Hg4SnS5 (R-3m)

This crystal was built from Pb4SnS5 (Cm; itself made from PbS by substitution) by replacing Pb by Hg.

How was it computed?
VASP relaxed the cell in r2SCAN, with PBE PAW potentials (S, Sn_d, Hg), a 450 eV cutoff, Gaussian smearing of 0.1 eV. A copy was also relaxed with PBEsol (VASP) and the machine-learned potential MACE-MPA-0.

Computing times, on virtual CPUs of a shared Intel Xeon server
Method | k-points | One run
r2SCAN (VASP) | 9×9×9 | 3 min on 16 CPUs
PBEsol (VASP) | 9×9×9 | 3.3 min on 2 CPUs
r2SCAN+rVV10 (VASP) | 9×9×9 | 15 min on 6 CPUs
MACE-MPA-0 | n/a | under 1 s on 1 CPU
One run is the wall time to compute the 10-atom cell from scratch, at fixed geometry with those k-points, plus any analysis of its bands, orbitals and charges, which differs between methods.

A machine-learned potential finds that this structure, once disturbed, distorts and gains at least 109 meV per atom. The formation energy's elemental references include the S8 molecule. The density of states is a broadened average over interpolated bands, and can be 20% or more from the value at the Fermi level itself.

Where are the atoms?
data_Hg4SnS5
_symmetry_space_group_name_H-M 'R-3m'
_symmetry_Int_Tables_number 166
_cell_length_a 3.95
_cell_length_b 3.95
_cell_length_c 48.129
_cell_angle_alpha 90
_cell_angle_beta 90
_cell_angle_gamma 120
loop_
_atom_site_label
_atom_site_fract_x
_atom_site_fract_y
_atom_site_fract_z
S1 0 0 0.4007
S2 0 0 0
S3 0 0 0.1988
Sn1 0 0 0.5
Hg1 0 0 0.0969
Hg2 0 0 0.3011

What is known of its stability?
At 0 K, MACE-MPA-0 finds it unstable, with imaginary vibration at the zone centre (down to 108i cm⁻¹).

What does the calculation predict?
Formation energy (eV/atom): r2SCAN gives −0.153, PBEsol gives −0.166, MACE-MPA-0 gives −0.069
Volume per atom (Å³): r2SCAN gives 21.68, PBEsol gives 20.93, MACE-MPA-0 gives 22.31
Density of states at E_F (states/eV per atom): r2SCAN gives 0.22, PBEsol gives 0.25

It has no band gap in r2SCAN. Local-orbital vdW-DF-C09 in the program SIESTA disagrees on the formation energy, giving −0.471 eV/atom.